Trigonal HfNb2CN2 from first principles

The starting structure is that of NbN (Fm-3m), with 1/3 of the N replaced by C and 1/3 of the Nb replaced by Hf in one ordered arrangement.

Quantum ESPRESSO relaxed the cell in PBEsol, with GBRV 1.5 ultrasoft PBEsol pseudopotentials, cutoffs of 45 Ry for the orbitals and 360 Ry for the density, and Gaussian smearing of 0.1 eV. A copy was also relaxed with the machine-learned potential PET-MAD-S 1.6 and PBE (VASP).

Computing times, on virtual CPUs of a shared server
Method | k-points | One run
PBEsol (Quantum ESPRESSO) | 13×13×5 | 67 s on 6 CPUs
PBE (VASP) | 13×13×5 | not given
r2SCAN (GPAW) | 13×13×5 | not given
PET-MAD-S 1.6 | n/a | under 1 s on 1 CPU
One run is the wall time to compute the 6-atom cell from scratch, at fixed geometry with those k-points, plus any analysis of its bands, orbitals and charges, which differs between methods.

The density of states is a broadened average over interpolated bands, and can be 20% or more from the value at the Fermi level itself. The formation energy's elemental references include diamond-cubic C.

The crystal is trigonal (P-3m1). Its primitive cell in extended XYZ format, in Å:
6
Lattice="1.5752 -2.7283 0 1.5752 2.7283 0 0 0 7.6738" pbc="T T T"
C 0 0 3.837
N 1.575 0.909 6.41
N 1.575 -0.909 1.264
Nb 1.575 0.909 2.621
Nb 1.575 -0.909 5.053
Hf 0 0 0

Property | PBEsol | PET-MAD-S 1.6 | PBE
Formation energy (eV/atom) | −1.290 | −1.330 | −1.157
Bulk modulus (GPa) | n/a | 264 | n/a
Density of states within 0.4 eV of E_F (states/eV per atom) | 0.36 | n/a | 0.38

At 0 K, PET-MAD-S 1.6 finds it unstable, with imaginary vibration in a supercell of 24 atoms (down to 83i cm⁻¹).